Relaxed structures: Hf2ZrSn2S10

One point defect at a time was put into Hf2ZrSn2S10: S vacancy (site 3 of 10); Zr-on-Sn antisite (site 2 of 2). The perfect cell has 30 atoms. Its lattice was held, and the atoms relaxed.

A neutral S vacancy (site 3 of 10) in Hf2ZrSn2S10 (Cm), 30-atom cell, relaxed in r2SCAN+D3(BJ):
29
Lattice="-6.6887 1.8211 0.0644 0 7.2846 0 0.5695 3.6423 -14.1097" pbc="T T T"
S -1.294 5.452 -13.754
S -1.336 9.119 -13.824
S -5.83 5.447 -11.488
S -5.835 9.121 -11.505
Hf -0.891 9.102 -11.417
Hf -0.872 5.466 -11.236
S -2.618 7.278 -10.877
S -2.623 10.934 -10.882
S -0.184 9.111 -8.782
S -0.391 5.459 -8.728
Zr -1.932 3.489 -8.466
Zr -1.916 7.436 -8.454
S -3.802 9.092 -8.227
S -2.044 3.766 -5.993
S -2.022 7.171 -5.98
Sn -3.807 9.107 -5.608
S -5.618 3.709 -5.33
Sn -3.776 5.468 -5.269
S -5.607 7.219 -5.335
S -3.626 1.819 -3.01
Hf -5.397 3.612 -2.809
S -3.576 5.465 -2.843
Hf -5.405 7.314 -2.812
S -0.441 3.638 -2.588
S -0.464 7.289 -2.595
S -4.988 3.636 -0.265
S -5.021 7.29 -0.263
Sn -0.079 3.624 -0.046
Sn -0.068 7.303 -0.021

A neutral S vacancy (site 3 of 10) in Hf2ZrSn2S10 (Cm), 30-atom cell, relaxed in rVV10 (doubtful: it relaxed to a cell whose proportions differ from the given one's by over 8%):
29
Lattice="-6.6581 1.8467 0.1242 0 7.3866 0 0.6913 3.6933 -14.2963" pbc="T T T"
S -1.279 9.249 -13.978
S -1.226 5.527 -13.904
Hf -0.781 9.226 -11.563
S -5.681 9.252 -11.563
S -5.676 5.517 -11.542
Hf -0.749 5.543 -11.371
S -2.532 3.706 -10.994
S -2.525 7.371 -10.986
S -0.078 9.239 -8.869
S -0.287 5.533 -8.822
Zr -1.84 3.535 -8.557
Zr -1.818 7.541 -8.539
S -3.719 9.213 -8.343
S -1.924 3.823 -6.061
S -1.892 7.265 -6.043
Sn -3.719 9.235 -5.638
S -5.598 3.752 -5.356
S -5.584 7.335 -5.359
Sn -3.714 5.547 -5.321
S -3.567 1.847 -2.972
Hf -5.361 3.662 -2.815
S -3.524 5.543 -2.844
Hf -5.367 7.42 -2.815
S -0.452 3.69 -2.655
S -0.473 7.392 -2.66
S -4.927 3.693 -0.231
S -4.962 7.388 -0.228
Sn -0.093 3.674 -0.06
Sn -0.072 7.407 -0.025

A neutral Zr-on-Sn antisite (site 2 of 2) in Hf2ZrSn2S10 (Cm), 30-atom cell, relaxed in r2SCAN+D3(BJ):
30
Lattice="-6.6887 1.8211 0.0644 0 7.2846 0 0.5695 3.6423 -14.1097" pbc="T T T"
Sn -6.109 9.106 -14.038
S -1.182 5.469 -13.778
S -1.179 9.1 -13.778
S -5.747 5.465 -11.457
S -5.743 9.104 -11.449
Hf -0.789 5.463 -11.202
Hf -0.784 9.107 -11.195
S -2.564 7.285 -11.004
S -2.563 10.927 -11.007
S -0.55 5.463 -8.693
S -0.552 9.107 -8.699
Zr -2.347 3.647 -8.47
Zr -2.346 7.28 -8.47
S -4.107 5.463 -8.16
S -4.113 9.106 -8.156
S -2.006 3.644 -5.893
S -2.012 7.286 -5.891
Zr -3.779 5.464 -5.595
Sn -3.777 9.106 -5.589
S -5.585 3.637 -5.353
S -5.589 7.288 -5.351
S -3.558 5.462 -3.052
S -3.541 1.821 -3.046
Hf -5.332 3.648 -2.84
Hf -5.329 7.28 -2.838
S -0.372 3.643 -2.581
S -0.374 7.283 -2.576
S -4.929 3.638 -0.259
S -4.926 7.288 -0.258
Sn -0.002 7.284 -0.004

A neutral Zr-on-Sn antisite (site 2 of 2) in Hf2ZrSn2S10 (Cm), 30-atom cell, relaxed in rVV10 (doubtful: it relaxed to a cell whose proportions differ from the given one's by over 8%):
30
Lattice="-6.6581 1.8467 0.1242 0 7.3866 0 0.6913 3.6933 -14.2963" pbc="T T T"
Sn -5.956 9.234 -14.152
S -1.099 5.547 -13.929
S -1.096 9.226 -13.929
S -5.596 5.543 -11.519
S -5.589 9.231 -11.501
Hf -0.674 5.537 -11.309
Hf -0.666 9.237 -11.302
S -2.475 7.386 -11.129
S -2.476 11.081 -11.129
S -0.459 5.541 -8.778
S -0.463 9.234 -8.784
Zr -2.28 3.699 -8.571
Zr -2.282 7.381 -8.575
S -4.048 5.539 -8.238
S -4.042 9.234 -8.246
S -1.898 3.722 -5.96
S -1.906 7.362 -5.96
Zr -3.71 5.542 -5.637
Sn -3.666 9.234 -5.609
S -5.53 3.696 -5.389
S -5.536 7.38 -5.385
S -3.494 5.538 -3.068
S -3.478 1.848 -3.016
Hf -5.298 3.704 -2.856
Hf -5.292 7.377 -2.852
S -0.373 3.694 -2.638
S -0.38 7.384 -2.648
S -4.866 3.688 -0.229
S -4.862 7.39 -0.227
Sn -0.011 7.385 -0.018
